Sc6Ru4FeCo (Pmma)

Sc6Ru4FeCo was derived from Sc3Ru2Co (Cmmm) by making a 2 + 2 superlattice of Co and Fe (010) planes ({110} on the underlying cubic axes).

How was it computed?
The DFT code relaxed the cell in PBEsol, with the DFT code's soft PAW datasets, plane waves to 420 eV, Gaussian smearing of 0.1 eV. That geometry also served for the hybrid HSE06. A copy was also relaxed with the machine-learned potential PET-OMat-S.

Computing times, on virtual CPUs of a shared AMD EPYC server
Method | k-points | One run
PBEsol | 11×8×1 | 2.4 min on 2 CPUs
r2SCAN | 11×8×1 | 97 s on 4 CPUs
HSE06 | 10×8×1 | 3.2 min on 16 CPUs
HISS | 10×8×1 | 3.4 min on 16 CPUs
PET-OMat-S | n/a | under 1 s on 1 CPU
One run is the wall time to compute the 24-atom cell from scratch, at fixed geometry with those k-points, plus any analysis of its bands, orbitals and charges, which differs between methods.

HSE06 tends to make a metal's bands too wide and its moments too large, so a GGA is often nearer to measurement. Bulk Sc6Ru4FeCo (2 + 2 superlattice) was computed with parallel spins. At its relaxed geometry under PBEsol, one antiparallel start ends within 15 meV per magnetic atom, so the true order is left open.

Where are the atoms?
The crystal is orthorhombic (Pmma). Its primitive cell in POSCAR format:
Sc6Ru4FeCo
1.0
3.1628 0 0
0 4.4373 0
0 0 26.6755
Sc Fe Co Ru
12 2 2 8
Direct
0 0 0.9991
0 0 0.501
0 0.5 0.2509
0 0.5 0.749
0 0 0.166
0 0 0.667
0 0.5 0.4188
0 0.5 0.9143
0 0.5 0.084
0 0.5 0.583
0 0 0.3357
0 0 0.8312
0.5 0.5 0.9991
0.5 0 0.2509
0.5 0.5 0.5006
0.5 0 0.7494
0.5 0 0.0816
0.5 0 0.5829
0.5 0.5 0.3329
0.5 0.5 0.8315
0.5 0.5 0.1684
0.5 0.5 0.6671
0.5 0 0.4185
0.5 0 0.9171

What does the calculation predict?
Formation energy (eV/atom): PBEsol gives −0.405, PET-OMat-S gives −0.400
Spin moment per atom (μB): PBEsol gives 0.13, HSE06 gives 0.23
Volume per atom (Å³): PBEsol gives 15.60, PET-OMat-S gives 16.30
Bulk modulus (GPa): PET-OMat-S gives 110

It has no band gap in PBEsol. It has none in HSE06 or HISS either.

What is known of its stability?
At 0 K, PET-OMat-S finds no imaginary vibration at the zone centre.